Relaxed structures: InGaSe2

In InGaSe2, a fraction x of the Ga atoms was replaced by Al. Every composition used one cell of 12 atoms with 3 of these sites, and the atoms and the lattice relaxed.

InGaSe2 (Cm), relaxed in PBE+D3(BJ) (our DFT code) (doubtful):
{"group": "Cm", "cell": {"a": 11.137, "b": 3.967, "c": 14.194, "beta": 109.8}, "sites": [["Ga", "2a", 0.1093, 0, 0.9855], ["Ga", "2a", 0.1226, 0, 0.6574], ["Ga", "2a", 0.3874, 0.5, 0.0075], ["In", "2a", 0.1067, 0, 0.3066], ["In", "2a", 0.3886, 0.5, 0.3528], ["In", "2a", 0.4015, 0.5, 0.6882], ["Se", "2a", 0.1547, 0.5, 0.8908], ["Se", "2a", 0.1559, 0.5, 0.5598], ["Se", "2a", 0.1615, 0.5, 0.2036], ["Se", "2a", 0.3336, 0, 0.4557], ["Se", "2a", 0.3369, 0, 0.7901], ["Se", "2a", 0.3414, 0, 0.1022]]}

InGaSe2 (Cm), relaxed in r2SCAN+rVV10 (our DFT code) (doubtful: it relaxed to a cell whose proportions differ from the given one's by over 8%):
{"group": "Cm", "cell": {"a": 10.957, "b": 3.93, "c": 15.108, "beta": 108.96}, "sites": [["Ga", "2a", 0.1082, 0, 0.9836], ["Ga", "2a", 0.1228, 0, 0.6558], ["Ga", "2a", 0.3878, 0.5, 0.0094], ["In", "2a", 0.1059, 0, 0.3054], ["In", "2a", 0.3891, 0.5, 0.3546], ["In", "2a", 0.4029, 0.5, 0.6899], ["Se", "2a", 0.158, 0.5, 0.8972], ["Se", "2a", 0.1598, 0.5, 0.5662], ["Se", "2a", 0.1657, 0.5, 0.2116], ["Se", "2a", 0.3291, 0, 0.4482], ["Se", "2a", 0.3332, 0, 0.7824], ["Se", "2a", 0.3377, 0, 0.0957]]}

InGaSe2 (Cm), relaxed in PBEsol+D3(BJ) (SIESTA) (doubtful: it relaxed to a cell whose proportions differ from the given one's by over 8%):
{"group": "Cm", "cell": {"a": 11.291, "b": 3.974, "c": 13.146, "beta": 110.46}, "sites": [["Ga", "2a", 0.1096, 0, 0.9899], ["Ga", "2a", 0.1231, 0, 0.661], ["Ga", "2a", 0.3861, 0.5, 0.0039], ["In", "2a", 0.1112, 0, 0.3171], ["In", "2a", 0.3849, 0.5, 0.3429], ["In", "2a", 0.3996, 0.5, 0.6816], ["Se", "2a", 0.151, 0.5, 0.8849], ["Se", "2a", 0.1518, 0.5, 0.1971], ["Se", "2a", 0.1522, 0.5, 0.5525], ["Se", "2a", 0.3425, 0, 0.7965], ["Se", "2a", 0.3439, 0, 0.4631], ["Se", "2a", 0.3441, 0, 0.1095]]}

In3AlGa2Se6 (Cm), relaxed in r2SCAN+rVV10 (our DFT code) (doubtful: it relaxed to a cell whose proportions differ from the given one's by over 8%):
{"group": "Cm", "cell": {"a": 11.004, "b": 3.926, "c": 15.102, "beta": 109.0}, "sites": [["Al", "2a", 0.3776, 0.5, 0.0068], ["Ga", "2a", 0.1024, 0, 0.9812], ["Ga", "2a", 0.1241, 0, 0.6565], ["In", "2a", 0.1089, 0, 0.3084], ["In", "2a", 0.3914, 0.5, 0.3562], ["In", "2a", 0.4042, 0.5, 0.6897], ["Se", "2a", 0.1574, 0.5, 0.8944], ["Se", "2a", 0.1613, 0.5, 0.5669], ["Se", "2a", 0.1681, 0.5, 0.2141], ["Se", "2a", 0.3321, 0, 0.4504], ["Se", "2a", 0.3345, 0, 0.7824], ["Se", "2a", 0.338, 0, 0.0929]]}

In3AlGa2Se6 (Cm), relaxed in PBEsol+D3(BJ) (SIESTA) (doubtful: it relaxed to a cell whose proportions differ from the given one's by over 8%):
{"group": "Cm", "cell": {"a": 11.481, "b": 3.959, "c": 12.749, "beta": 110.66}, "sites": [["Al", "2a", 0.3744, 0.5, 0.9893], ["Ga", "2a", 0.106, 0, 0.9931], ["Ga", "2a", 0.1264, 0, 0.6723], ["In", "2a", 0.1165, 0, 0.326], ["In", "2a", 0.3848, 0.5, 0.3348], ["In", "2a", 0.3986, 0.5, 0.6761], ["Se", "2a", 0.1459, 0.5, 0.8797], ["Se", "2a", 0.1505, 0.5, 0.1975], ["Se", "2a", 0.1521, 0.5, 0.5567], ["Se", "2a", 0.3464, 0, 0.1035], ["Se", "2a", 0.347, 0, 0.8046], ["Se", "2a", 0.3513, 0, 0.4662]]}
